Relaxed structures: GeSi2N4

In GeSi2N4, one Si atom in 8 (site 1 of 2) was replaced by V or Ce. All runs used one cell of 28 atoms, in which the atoms and the lattice relaxed.

V substituting for Si (site 1 of 2) in GeSi2N4 (P21/m), 1 in 8, spin-polarized, relaxed in PBEsol (GPAW):
28
Lattice="0 -6.0092 0 7.863 0 -0.0016 -3.9328 3.0046 6.7593" pbc="T T T"
N 5.345 -5.258 0.203
N 5.322 -2.253 0.19
Si 5.305 -3.756 1.136
Si 5.305 -0.751 1.136
Si 2.3 -3.772 1.563
Si 2.3 -0.735 1.563
N 1.486 -2.253 1.976
N 1.488 0.751 2.034
N -1.134 -3.752 2.144
N -1.134 -0.755 2.144
N 3.92 -3.747 2.188
N 3.92 -0.76 2.188
Ge -0.234 -2.253 2.71
Ge -0.245 0.751 2.708
Ge 4.156 -3.749 4.022
Ge 4.156 -0.758 4.022
N 0.067 0.751 4.527
N 0.011 -2.253 4.55
N 5.07 -2.253 4.565
N 5.015 0.751 4.577
N 2.45 -3.743 4.777
N 2.45 -0.764 4.777
Si 1.622 -2.253 5.221
Si 1.661 0.751 5.208
Si -1.385 -2.253 5.59
V -1.347 0.751 5.693
N -1.423 -0.849 6.598
N -1.423 2.351 6.598

Ce substituting for Si (site 1 of 2) in GeSi2N4 (P21/m), 1 in 8, relaxed in PBEsol (GPAW):
28
Lattice="0 -6.0835 0 7.9305 0 -0.0928 -4.0452 3.0418 6.9743" pbc="T T T"
N 5.313 -2.281 0.075
N 5.39 -5.323 0.191
Si 5.317 -3.794 1.109
Si 5.317 -0.769 1.109
Si 2.275 -3.829 1.61
Si 2.275 -0.734 1.61
N 1.462 -2.281 2.08
N 1.53 0.76 2.114
N -1.161 -3.784 2.206
N 3.919 -3.735 2.161
N -1.161 -0.779 2.206
N 3.919 -0.827 2.161
Ge -0.226 0.76 2.658
Ge -0.275 -2.281 2.863
Ge 4.1 -3.758 4.013
Ge 4.1 -0.805 4.013
N 0.285 0.76 4.406
N 4.867 0.76 4.435
N 5.09 -2.281 4.547
N -0.091 -2.281 4.771
N 2.474 -3.743 4.956
N 2.474 -0.82 4.956
Si 1.743 0.76 5.289
Si 1.582 -2.281 5.409
Si -1.548 -2.281 5.834
Ce -1.292 0.76 5.758
N -1.641 -0.968 6.9
N -1.641 2.489 6.9
